Relaxed structures: TaNbVW

The outermost plane of Nb on both faces of a (110) film of TaNbVW was replaced by Ti, Mo or Hf. The film has 20 atoms in its cell. They relaxed, at the in-plane lattice that an earlier step gave it.

A (110) film of TaNbVW, about 11 Å thick, relaxed in PBEsol:
20
Lattice="6.3451 0 0 0 4.4867 0 0 0 21.9753" pbc="T T F"
Nb 0.006 2.243 6.534
W 1.591 0 6.622
V 4.758 0 6.617
Ta 3.17 2.243 6.552
V 1.585 2.243 8.724
W 4.758 2.243 8.739
Ta 0.003 0 8.757
Nb 3.169 0 8.761
W 1.585 0 10.988
V 4.755 0 10.988
Ta 3.169 2.243 10.988
Nb 6.343 2.243 10.988
Ta 0.003 0 13.218
Nb 3.169 0 13.214
W 4.758 2.243 13.236
V 1.585 2.243 13.251
W 1.591 0 15.353
V 4.758 0 15.359
Nb 0.006 2.243 15.441
Ta 3.17 2.243 15.423

A (110) film of TaNbVW, about 11 Å thick, relaxed in r2SCAN:
20
Lattice="6.3451 0 0 0 4.4867 0 0 0 21.9753" pbc="T T F"
V 4.757 0 6.545
Nb 0.005 2.243 6.469
Ta 3.173 2.243 6.491
W 1.593 0 6.562
Ta 0.005 0 8.725
Nb 3.167 0 8.732
V 1.586 2.243 8.696
W 4.757 2.243 8.708
W 1.582 0 10.988
V 4.756 0 10.988
Ta 3.171 2.243 10.988
Nb 6.34 2.243 10.988
Nb 3.167 0 13.243
Ta 0.005 0 13.25
V 1.586 2.243 13.279
W 4.757 2.243 13.267
W 1.593 0 15.413
V 4.757 0 15.431
Nb 0.005 2.243 15.506
Ta 3.173 2.243 15.485

A (110) film of TaNbVW, about 11 Å thick, with Ti for the outermost Nb, relaxed in PBEsol:
20
Lattice="6.3451 0 0 0 4.4867 0 0 0 21.9067" pbc="T T F"
Ta 3.161 2.243 6.544
W 1.641 0 6.612
V 4.695 0 6.601
Ti 0.015 2.243 6.554
Ta 0.003 0 8.698
Nb 3.172 0 8.745
V 1.586 2.243 8.696
W 4.759 2.243 8.707
W 1.574 0 10.953
V 4.778 0 10.953
Ta 3.174 2.243 10.953
Nb 6.344 2.243 10.953
Ta 0.003 0 13.209
Nb 3.172 0 13.161
V 1.586 2.243 13.211
W 4.759 2.243 13.2
W 1.641 0 15.295
V 4.695 0 15.306
Ti 0.015 2.243 15.352
Ta 3.161 2.243 15.363

A (110) film of TaNbVW, about 11 Å thick, with Ti for the outermost Nb, relaxed in r2SCAN:
20
Lattice="6.3451 0 0 0 4.4867 0 0 0 21.9067" pbc="T T F"
V 4.702 0 6.526
Ti 0.012 2.243 6.496
Ta 3.163 2.243 6.487
W 1.639 0 6.552
Ta 0.004 0 8.664
Nb 3.169 0 8.713
V 1.59 2.243 8.664
W 4.754 2.243 8.676
W 1.573 0 10.953
V 4.779 0 10.953
Ta 3.177 2.243 10.953
Nb 6.339 2.243 10.953
Ta 0.004 0 13.243
Nb 3.169 0 13.194
V 1.59 2.243 13.242
W 4.754 2.243 13.231
W 1.639 0 15.355
V 4.702 0 15.38
Ti 0.012 2.243 15.411
Ta 3.163 2.243 15.42

A (110) film of TaNbVW, about 11 Å thick, with Mo for the outermost Nb, relaxed in PBEsol:
20
Lattice="6.3451 0 0 0 4.4867 0 0 0 21.9067" pbc="T T F"
Ta 3.189 2.243 6.5
W 1.565 0 6.589
V 4.822 0 6.59
Mo 0.043 2.243 6.629
Nb 3.162 0 8.71
Ta 6.338 0 8.733
V 1.568 2.243 8.66
W 4.749 2.243 8.694
W 1.57 0 10.953
V 4.719 0 10.953
Ta 3.144 2.243 10.953
Nb 6.318 2.243 10.953
Nb 3.162 0 13.197
Ta 6.338 0 13.174
V 1.568 2.243 13.247
W 4.749 2.243 13.213
W 1.565 0 15.318
V 4.822 0 15.316
Mo 0.043 2.243 15.278
Ta 3.189 2.243 15.407

A (110) film of TaNbVW, about 11 Å thick, with Mo for the outermost Nb, relaxed in r2SCAN:
20
Lattice="6.3451 0 0 0 4.4867 0 0 0 21.9067" pbc="T T F"
Ta 3.195 2.243 6.436
W 1.568 0 6.532
V 4.829 0 6.521
Mo 0.043 2.243 6.569
V 1.566 2.243 8.627
Nb 3.158 0 8.681
Ta 6.338 0 8.702
W 4.747 2.243 8.661
W 1.564 0 10.953
V 4.716 0 10.953
Ta 3.143 2.243 10.953
Nb 6.312 2.243 10.953
Nb 3.158 0 13.225
Ta 6.338 0 13.204
W 4.747 2.243 13.245
V 1.566 2.243 13.279
Mo 0.043 2.243 15.337
W 1.568 0 15.375
V 4.829 0 15.386
Ta 3.195 2.243 15.47

A (110) film of TaNbVW, about 11 Å thick, with Hf for the outermost Nb, relaxed in PBEsol:
20
Lattice="6.3451 0 0 0 4.4867 0 0 0 21.9067" pbc="T T F"
Hf 6.333 2.243 6.353
Ta 3.167 2.243 6.54
W 1.696 0 6.601
V 4.625 0 6.591
Ta 0.009 0 8.681
V 1.592 2.243 8.701
W 4.762 2.243 8.713
Nb 3.178 0 8.767
W 1.57 0 10.953
V 4.798 0 10.953
Nb 0.008 2.243 10.953
Ta 3.179 2.243 10.953
Nb 3.178 0 13.14
Ta 0.009 0 13.226
V 1.592 2.243 13.206
W 4.762 2.243 13.194
W 1.696 0 15.305
V 4.625 0 15.315
Ta 3.167 2.243 15.367
Hf 6.333 2.243 15.553

A (110) film of TaNbVW, about 11 Å thick, with Hf for the outermost Nb, relaxed in r2SCAN:
20
Lattice="6.3451 0 0 0 4.4867 0 0 0 21.9067" pbc="T T F"
Hf 6.331 2.243 6.282
W 1.701 0 6.543
V 4.623 0 6.519
Ta 3.171 2.243 6.482
Ta 0.009 0 8.647
Nb 3.176 0 8.738
V 1.594 2.243 8.669
W 4.759 2.243 8.681
W 1.568 0 10.953
V 4.798 0 10.953
Nb 0.003 2.243 10.953
Ta 3.181 2.243 10.953
Nb 3.176 0 13.168
V 1.594 2.243 13.238
W 4.759 2.243 13.226
Ta 0.009 0 13.26
W 1.701 0 15.364
V 4.623 0 15.388
Ta 3.171 2.243 15.425
Hf 6.331 2.243 15.624
